Relaxed structures: FeCoNi2B4

In FeCoNi2B4, every Fe atom was replaced by Cr, Mn, Ru or Nd. Each began in the structure of FeCoNi2B4, and the atoms and the lattice relaxed within its symmetry.

FeCoNi2B4 (Pm), relaxed in PBE (VASP):
{"group": "Pm", "cell": {"a": 3.926, "b": 3.008, "c": 5.37, "beta": 90.04}, "sites": [["B", "1a", 0.1207, 0, 0.0207], ["B", "1a", 0.3805, 0, 0.5438], ["B", "1b", 0.619, 0.5, 0.4777], ["B", "1b", 0.8806, 0.5, 0.958], ["Co", "1a", 0.8795, 0, 0.6749], ["Fe", "1b", 0.3785, 0.5, 0.8224], ["Ni", "1a", 0.6212, 0, 0.1823], ["Ni", "1b", 0.1199, 0.5, 0.3202]]}

FeCoNi2B4 (Pm), relaxed in PBEsol (SIESTA):
{"group": "Pm", "cell": {"a": 3.898, "b": 3.005, "c": 5.285, "beta": 90.09}, "sites": [["B", "1a", 0.1249, 0, 0.0228], ["B", "1a", 0.3771, 0, 0.5443], ["B", "1b", 0.6227, 0.5, 0.4759], ["B", "1b", 0.8772, 0.5, 0.9573], ["Co", "1a", 0.8779, 0, 0.6757], ["Fe", "1b", 0.3767, 0.5, 0.8218], ["Ni", "1a", 0.6225, 0, 0.1823], ["Ni", "1b", 0.1211, 0.5, 0.32]]}

RuCoNi2B4 (Pm), relaxed in PBEsol (SIESTA):
{"group": "Pm", "cell": {"a": 3.992, "b": 3.054, "c": 5.425, "beta": 91.48}, "sites": [["B", "1a", 0.1073, 0, 0.0315], ["B", "1a", 0.3797, 0, 0.5298], ["B", "1b", 0.6308, 0.5, 0.4691], ["B", "1b", 0.8772, 0.5, 0.9668], ["Co", "1a", 0.877, 0, 0.6652], ["Ni", "1a", 0.6243, 0, 0.1932], ["Ni", "1b", 0.1224, 0.5, 0.3227], ["Ru", "1b", 0.3814, 0.5, 0.8217]]}
